Relaxed structures: TiN

In strained TiN, one N atom in 16 was replaced by C, S or Se. All runs used one cell of 32 atoms, in which the atoms and the lattice normal to the strained plane relaxed.

TiN (I4/mmm), under -0.75% of biaxial strain in the (001) plane, relaxed in PBEsol (VASP):
{"group": "I4/mmm", "cell": {"a": 2.951, "c": 4.218}, "sites": [["N", "2b", 0, 0, 0.5], ["Ti", "2a", 0, 0, 0]]}

C substituting for N in TiN (I4/mmm), under -0.75% of biaxial strain in the (001) plane, 1 in 16, relaxed in PBEsol (VASP):
{"group": "I4/mmm", "cell": {"a": 8.346, "c": 8.455}, "sites": [["C", "2b", 0, 0, 0.5], ["N", "2a", 0, 0, 0], ["N", "4c", 0, 0.5, 0], ["N", "8h", 0.2495, 0.2495, 0], ["N", "16n", 0, 0.2504, 0.2496], ["Ti", "4d", 0, 0.5, 0.25], ["Ti", "4e", 0, 0, 0.2522], ["Ti", "8f", 0.25, 0.25, 0.25], ["Ti", "8i", 0, 0.25, 0], ["Ti", "8j", 0, 0.2485, 0.5]]}

S substituting for N in TiN (I4/mmm), under -0.75% of biaxial strain in the (001) plane, 1 in 16, relaxed in PBEsol (VASP):
{"group": "I4/mmm", "cell": {"a": 8.346, "c": 8.582}, "sites": [["N", "2a", 0, 0, 0], ["N", "4c", 0, 0.5, 0], ["N", "8h", 0.2495, 0.2495, 0], ["N", "16n", 0, 0.2503, 0.2494], ["S", "2b", 0, 0, 0.5], ["Ti", "4d", 0, 0.5, 0.25], ["Ti", "4e", 0, 0, 0.2288], ["Ti", "8f", 0.25, 0.25, 0.25], ["Ti", "8i", 0, 0.2499, 0], ["Ti", "8j", 0, 0.2704, 0.5]]}

Se substituting for N in TiN (I4/mmm), under -0.75% of biaxial strain in the (001) plane, 1 in 16, relaxed in PBEsol (VASP):
{"group": "I4/mmm", "cell": {"a": 8.346, "c": 8.642}, "sites": [["N", "2a", 0, 0, 0], ["N", "4c", 0, 0.5, 0], ["N", "8h", 0.2494, 0.2494, 0], ["N", "16n", 0, 0.2502, 0.2493], ["Se", "2b", 0, 0, 0.5], ["Ti", "4d", 0, 0.5, 0.25], ["Ti", "4e", 0, 0, 0.2239], ["Ti", "8f", 0.25, 0.25, 0.25], ["Ti", "8i", 0, 0.2497, 0], ["Ti", "8j", 0, 0.275, 0.5]]}
